Computed properties of Zr3AgAl3Si2 (P-62m)

Zr3AgAl3Si2 was modelled from Zr3PtAl3Si2 (P-62m) by replacing Pt by Ag.

We optimised the atoms and lattice with plane-wave PBEsol, keeping the symmetry. For comparison we relaxed it with the hybrid HSE06, the hybrid HSE12s+SOC and the machine-learned potential PET-OMat-S.

Computing times, on virtual CPUs of a shared AMD EPYC server
Method | k-points | One run
PBEsol | 5×5×8 | 22 s on 1 CPU
r2SCAN | 5×5×8 | 28 s on 1 CPU
HSE06 | 5×5×8 | 38 s on 4 CPUs
HSE12s+SOC | 5×5×8 | 2.6 min on 16 CPUs
PET-OMat-S | n/a | under 1 s on 1 CPU
One run is the wall time to compute the 9-atom cell from scratch, at fixed geometry with those k-points, plus any analysis of its bands, orbitals and charges, which differs between methods.

HSE06 tends to make a metal's bands too wide and its moments too large, so a GGA is often nearer to measurement. HSE12s+SOC tends to make a metal's bands too wide and its moments too large, so a GGA is often nearer to measurement. HSE12s is a refit of the screened hybrid HSE06, with more exact exchange of half the range. The density of states is a broadened average over interpolated bands, and can be 20% or more from the value at the Fermi level itself.

The crystal is hexagonal (P-62m). Its primitive cell in POSCAR format:
Zr3AgAl3Si2
1.0
6.8276 0 0
-3.4138 5.9129 0
0 0 3.7961
Al Si Zr Ag
3 2 3 1
Direct
0.7395 0 0.5
0.2605 0.2605 0.5
0 0.7395 0.5
0.3333 0.6667 0.5
0.6667 0.3333 0.5
0.4064 0 0
0.5936 0.5936 0
0 0.4064 0
0 0 0

Property | PBEsol | HSE06 | HSE12s+SOC | PET-OMat-S
Formation energy (eV/atom) | −0.574 | −0.557 | n/a | −0.527
Volume per atom (Å³) | 17.03 | 17.27 | 17.26 | 17.52
Bulk modulus (GPa) | 132 | n/a | n/a | 120
Density of states at E_F (states/eV per atom) | 0.66 | 0.42 | 0.46 | n/a
Shear modulus (GPa) | 53 | n/a | n/a | 35
Debye temperature from elasticity (K) | 400 | n/a | n/a | 326
Highest phonon at Γ (cm⁻¹) | 357 | 357 | n/a | 347

It has no band gap in PBEsol, and the states at the Fermi level are mainly Zr d. It has none in HSE06 or HSE12s+SOC either.

At 0 K, PBEsol finds no imaginary vibration in a supercell of 108 atoms, though HSE06 finds it unstable, with imaginary vibration at the zone centre (down to 51i cm⁻¹).